Relaxed structures: HfNbN2

In HfNbN2, a fraction x of the Hf atoms was replaced by Zr. Every composition used one cell of 16 atoms with 4 of these sites, and the atoms and the lattice relaxed.

HfNbN2 (P-6m2), relaxed in r2SCAN:
{"group": "P-6m2", "cell": {"a": 3.042, "c": 5.545}, "sites": [["Hf", "1b", 0, 0, 0.5], ["N", "2i", "2/3", "1/3", 0.2433], ["Nb", "1c", "1/3", "2/3", 0]]}

Hf3ZrNb4N8 (P-6m2), relaxed in r2SCAN:
{"group": "P-6m2", "cell": {"a": 6.095, "c": 5.549}, "sites": [["Hf", "3k", 0.3335, 0.1667, 0.5], ["N", "2i", "2/3", "1/3", 0.2435], ["N", "6n", 0.1651, 0.3302, 0.242], ["Nb", "1a", 0, 0, 0], ["Nb", "3j", 0.0001, 0.5, 0], ["Zr", "1d", "1/3", "2/3", 0.5]]}

HfZrNb2N4 (Pmm2), relaxed in r2SCAN:
{"group": "Pmm2", "cell": {"a": 3.052, "b": 5.554, "c": 5.288}, "sites": [["Hf", "1b", 0, 0.5, 0.6667], ["N", "2g", 0, 0.2406, 0.9969], ["N", "2h", 0.5, 0.2423, 0.5031], ["Nb", "1a", 0, 0, 0.3332], ["Nb", "1c", 0.5, 0, 0.8334], ["Zr", "1d", 0.5, 0.5, 0.1668]]}

HfZr3Nb4N8 (P-6m2), relaxed in r2SCAN:
{"group": "P-6m2", "cell": {"a": 6.115, "c": 5.559}, "sites": [["Hf", "1d", "1/3", "2/3", 0.5], ["N", "2i", "2/3", "1/3", 0.2392], ["N", "6n", 0.1682, 0.3364, 0.2409], ["Nb", "1a", 0, 0, 0], ["Nb", "3j", 0.5001, 0.0001, 0], ["Zr", "3k", 0.3334, 0.1667, 0.5]]}

ZrNbN2 (P-6m2), relaxed in r2SCAN:
{"group": "P-6m2", "cell": {"a": 3.062, "c": 5.565}, "sites": [["N", "2i", "2/3", "1/3", 0.2395], ["Nb", "1c", "1/3", "2/3", 0], ["Zr", "1b", 0, 0, 0.5]]}
